Monoclinic In5GaP4As2 from first principles

The starting structure is that of InP (F-43m), with 1/6 of the In replaced by Ga and 1/3 of the P replaced by As in one ordered arrangement.

HSE06: hybrid DFT (VASP), gave the structure
r2SCAN: meta-GGA DFT (VASP), relaxed for itself
MACE-MPA-0: machine-learned potential, relaxed for itself

Computing times, on virtual CPUs of a shared Intel Xeon server
Method | k-points | One run
HSE06 (VASP) | 3×2×3 | 7.9 min on 16 CPUs
r2SCAN (VASP) | 6×4×6 | 2.2 min on 12 CPUs
LAK (VASP) | 6×4×6 | 9.2 min on 4 CPUs
MVS (VASP) | 6×4×6 | 4.5 min on 4 CPUs
M06 (VASP) | 4×2×4 | 14 min on 16 CPUs
MACE-MPA-0 | n/a | under 1 s on 1 CPU
One run is the wall time to compute the 12-atom cell from scratch, at fixed geometry with those k-points, plus any analysis of its bands, orbitals and charges, which differs between methods. Semilocal runs correct the energies, forces and stresses of HSE06 (VASP) for a coarse k-mesh, and a single run's time leaves them out.

The formation energy's elemental references include orthorhombic P. The HSE06 k-mesh is coarse, which can put its gap about 0.1 eV off.

Monoclinic, Cm (No. 8), with a = 21.644 Å, b = 4.170 Å, c = 7.224 Å, β = 109.4°
P 2a (0.6190, 0, 0.620), 2a (0.1251, 0, 0.126), 2a (0.7899, 0, 0.460), 2a (0.4614, 0, 0.779)
Ga 2a (0.5023, 0, 0.508)
As 2a (0.2914, 0, 0.954), 2a (0.9631, 0, 0.311)
In 2a (0.0005, 0, 0.995), 2a (0.6646, 0, 0.334), 2a (0.3360, 0, 0.659), 2a (0.1626, 0, 0.827), 2a (0.8339, 0, 0.176)

Property | HSE06 | r2SCAN | MACE-MPA-0
Band gap (eV) | 1.13 | 0.72 | n/a
Formation energy (eV/atom) | −0.354 | −0.385 | −0.256
Volume per atom (Å³) | 25.63 | 25.65 | 26.62
Bulk modulus (GPa) | n/a | n/a | 65
Harmonic-mean electron mass (m_e) | n/a | 0.056 | n/a

In HSE06 the gap is direct; the valence edge is mainly As p and P p. LDA in the program GPAW disagrees on the band gap, giving 0.09 eV. MVS in the program VASP disagrees on the band gap, giving 1.70 eV. The tight-binding model GFN1-xTB has no result, as it failed a test of convergence.

At 0 K, MACE-MPA-0 finds no imaginary vibration in a supercell of 24 atoms.